Computed properties of LiLaI4 (Pmc21)

This crystal was built from NaLaI4 (Pmc21; itself made from SrI2 by substitution) by replacing Na by Li.

How was it computed?
Structure relaxed by LDA in the program VASP. Relaxed separately: the machine-learned potential PET-MAD-S 1.6.

Computing times, on virtual CPUs of a shared server
Method | k-points | One run
LDA (VASP) | 5×3×2 | 6.9 min on 1 CPU
PET-MAD-S 1.6 | n/a | under 1 s on 1 CPU
One run is the wall time to compute the 12-atom cell from scratch, at fixed geometry with those k-points, plus any analysis of its bands, orbitals and charges, which differs between methods.

An atom moved by 0.9 Å as the cell relaxed, so its bonds may not be those that it was built with. A machine-learned potential finds that this structure, once disturbed, distorts and gains at least 9 meV per atom. Spin-orbit coupling is left out of the properties listed below, though the crystal holds I. The formation energy's elemental references include the I2 molecule.

Where are the atoms?
data_LiLaI4
_symmetry_space_group_name_H-M 'Pmc21'
_symmetry_Int_Tables_number 26
_cell_length_a 4.526
_cell_length_b 7.718
_cell_length_c 12.281
_cell_angle_alpha 90
_cell_angle_beta 90
_cell_angle_gamma 90
loop_
_atom_site_label
_atom_site_fract_x
_atom_site_fract_y
_atom_site_fract_z
Li1 0.5 0.3087 0.3528
I1 0 0.0513 0.409
I2 0 0.5476 0.3347
I3 0.5 0.1508 0.1454
I4 0.5 0.63 0.0796
La1 0 0.1336 0.6785

What is known of its stability?
At 0 K, PET-MAD-S 1.6 finds almost no stiffness against one strain.

What does the calculation predict?
Property | Method and value
Band gap (eV) | LDA gives 2.13
Formation energy (eV/atom) | LDA gives −1.713, PET-MAD-S 1.6 gives −1.746
Volume per atom (Å³) | LDA gives 35.75, PET-MAD-S 1.6 gives 39.63
Harmonic-mean electron mass (m_e) | LDA gives 1.661

In LDA the gap is nearly direct; the valence edge is mainly I p; the conduction edge is mainly La d. LDA in the program GPAW has no result, as it didn't converge within the allowed steps. The hybrid HSE06@PBE in the program GPAW has no result, as it didn't converge within the allowed steps.